Relaxed structures: Rb2YSbTe4

In Rb2YSbTe4, every Y atom was replaced by In or Lu. Each began in the structure of Rb2YSbTe4, and the atoms and the lattice relaxed within its symmetry.

Rb2YSbTe4 (P2/m), relaxed in optB88-vdW (SIESTA):
{"group": "P2/m", "cell": {"a": 7.903, "b": 4.534, "c": 8.839, "beta": 107.11}, "sites": [["Rb", "1a", 0, 0, 0], ["Rb", "1e", 0.5, 0.5, 0], ["Sb", "1g", 0.5, 0, 0.5], ["Te", "2m", 0.2309, 0, 0.7017], ["Te", "2n", 0.2612, 0.5, 0.2969], ["Y", "1f", 0, 0.5, 0.5]]}

Rb2InSbTe4 (P2/m), relaxed in PBEsol (our DFT code):
{"group": "P2/m", "cell": {"a": 7.583, "b": 4.417, "c": 8.874, "beta": 106.91}, "sites": [["In", "1f", 0, 0.5, 0.5], ["Rb", "1a", 0, 0, 0], ["Rb", "1e", 0.5, 0.5, 0], ["Sb", "1g", 0.5, 0, 0.5], ["Te", "2m", 0.2248, 0, 0.6939], ["Te", "2n", 0.26, 0.5, 0.3018]]}

Rb2InSbTe4 (P2/m), relaxed in optB88-vdW (SIESTA):
{"group": "P2/m", "cell": {"a": 7.792, "b": 4.517, "c": 8.918, "beta": 107.11}, "sites": [["In", "1f", 0, 0.5, 0.5], ["Rb", "1a", 0, 0, 0], ["Rb", "1e", 0.5, 0.5, 0], ["Sb", "1g", 0.5, 0, 0.5], ["Te", "2m", 0.2258, 0, 0.698], ["Te", "2n", 0.2582, 0.5, 0.2975]]}

Rb2LuSbTe4 (P2/m), relaxed in PBEsol (our DFT code):
{"group": "P2/m", "cell": {"a": 7.71, "b": 4.417, "c": 8.748, "beta": 106.78}, "sites": [["Lu", "1f", 0, 0.5, 0.5], ["Rb", "1a", 0, 0, 0], ["Rb", "1e", 0.5, 0.5, 0], ["Sb", "1g", 0.5, 0, 0.5], ["Te", "2m", 0.2288, 0, 0.6964], ["Te", "2n", 0.2621, 0.5, 0.3022]]}

Rb2LuSbTe4 (P2/m), relaxed in optB88-vdW (SIESTA):
{"group": "P2/m", "cell": {"a": 7.848, "b": 4.495, "c": 8.835, "beta": 106.93}, "sites": [["Lu", "1f", 0, 0.5, 0.5], ["Rb", "1a", 0, 0, 0], ["Rb", "1e", 0.5, 0.5, 0], ["Sb", "1g", 0.5, 0, 0.5], ["Te", "2m", 0.2266, 0, 0.6991], ["Te", "2n", 0.2579, 0.5, 0.2979]]}

Rb2InSbTe4 (P2/m), held on the lattice of Rb2YSbTe4, relaxed in r2SCAN (our DFT code):
{"group": "P2/m", "cell": {"a": 7.879, "b": 4.52, "c": 8.87, "beta": 106.99}, "sites": [["In", "1f", 0, 0.5, 0.5], ["Rb", "1a", 0, 0, 0], ["Rb", "1e", 0.5, 0.5, 0], ["Sb", "1g", 0.5, 0, 0.5], ["Te", "2m", 0.2231, 0, 0.6917], ["Te", "2n", 0.2608, 0.5, 0.3044]]}

Rb2InSbTe4 (P2/m), held on the lattice of Rb2YSbTe4, relaxed in PBEsol (our DFT code):
{"group": "P2/m", "cell": {"a": 7.775, "b": 4.453, "c": 8.755, "beta": 106.93}, "sites": [["In", "1f", 0, 0.5, 0.5], ["Rb", "1a", 0, 0, 0], ["Rb", "1e", 0.5, 0.5, 0], ["Sb", "1g", 0.5, 0, 0.5], ["Te", "2m", 0.2234, 0, 0.6926], ["Te", "2n", 0.2608, 0.5, 0.3028]]}

Rb2InSbTe4 (P2/m), held on the lattice of Rb2YSbTe4, relaxed in optB88-vdW (SIESTA):
{"group": "P2/m", "cell": {"a": 7.899, "b": 4.534, "c": 8.844, "beta": 107.12}, "sites": [["In", "1f", 0, 0.5, 0.5], ["Rb", "1a", 0, 0, 0], ["Rb", "1e", 0.5, 0.5, 0], ["Sb", "1g", 0.5, 0, 0.5], ["Te", "2m", 0.2252, 0, 0.6977], ["Te", "2n", 0.2587, 0.5, 0.2977]]}
